Orthorhombic Mn6Co5Ni from first principles

The starting structure is a calculated one from the Alexandria database (agm006099829).

Structure relaxed by r2SCAN in our DFT code. Also run on that structure: the hybrid HSE06 (our DFT code). Relaxed separately: PBEsol (our DFT code).

Computing times, on virtual CPUs of a shared AMD EPYC server
Method | k-points | One run
r2SCAN (our DFT code) | 7×7×7 | 2 min on 2 CPUs
r2SCAN (VASP) | 7×7×7 | not given
PBEsol (our DFT code) | 7×7×7 | 1.9 min on 1 CPU
r2SCAN+rVV10 (our DFT code) | 7×7×7 | 70 s on 2 CPUs
HSE06 (our DFT code) | 7×7×7 | 3.3 min on 16 CPUs
HISS (our DFT code) | 7×7×7 | 1.7 min on 16 CPUs
PBEsol+DMFT (w2dynamics) | 8×8×8 | not given
One run is the wall time to compute the 12-atom cell from scratch, at fixed geometry with those k-points, plus any analysis of its bands, orbitals and charges, which differs between methods. DMFT's k-points and times are for primitive cells, which can have fewer atoms, and one run covers its bands and all the iterations of its loop.

r2SCAN tends to overstate a metal's moments. The formation energy's elemental references include antiferromagnetic fcc Mn. HSE06 tends to make a metal's bands too wide and its moments too large, so a GGA is often nearer to measurement. The density of states is a broadened average over interpolated bands, and can be 20% or more from the value at the Fermi level itself. The spins were started parallel, and another order may lie lower.

The crystal is orthorhombic (Immm). Its primitive cell in extended XYZ format, in Å:
12
Lattice="-4.0375 0 0 0 -5.7105 0 -2.0188 -2.8552 6.0515" pbc="T T T"
Mn 0 -4.305 0
Mn 0 -1.406 0
Mn -4.038 -4.272 4.017
Mn -2.019 -4.294 2.034
Mn -4.038 -7.149 4.017
Mn -2.019 -1.417 2.034
Co -2.019 0 0
Co -4.038 -5.71 2.016
Co -2.019 -2.855 4.035
Co -2.019 -5.71 4.056
Co -4.038 -2.855 1.996
Ni -2.019 -2.855 0

Formation energy (eV/atom): r2SCAN gives −0.187, PBEsol gives 0.034
Spin moment per atom (μB): r2SCAN gives 2.10, HSE06 gives 2.49, PBEsol gives 2.07
Volume per atom (Å³): r2SCAN gives 11.63, PBEsol gives 11.24
Bulk modulus (GPa): PBEsol gives 212
Density of states within 0.4 eV of E_F (states/eV per atom): r2SCAN gives 0.70, HSE06 gives 0.66, PBEsol gives 0.89

It has no band gap in r2SCAN, and the states at the Fermi level are mainly Co d and Mn d. It has none in HSE06 or HISS either. The machine-learned potential SevenNet-0 disagrees on the bulk modulus, giving 106 GPa. Dynamical mean-field theory (PBEsol+DMFT in w2dynamics; U = 7.3 eV and J = 0.88 eV on Co d; U = 6 eV and J = 0.76 eV on Mn d; U = 8.5 eV and J = 0.93 eV on Ni d) describes the paramagnet at 600 K. Such results depend on U and J. The paramagnet is a bad metal, in which d electrons of Mn scatter too strongly to form quasiparticles, so it has no mass enhancement. It has unscreened d moments of up to 3.3 μB.

At 0 K, PBEsol finds no imaginary vibration at the zone centre.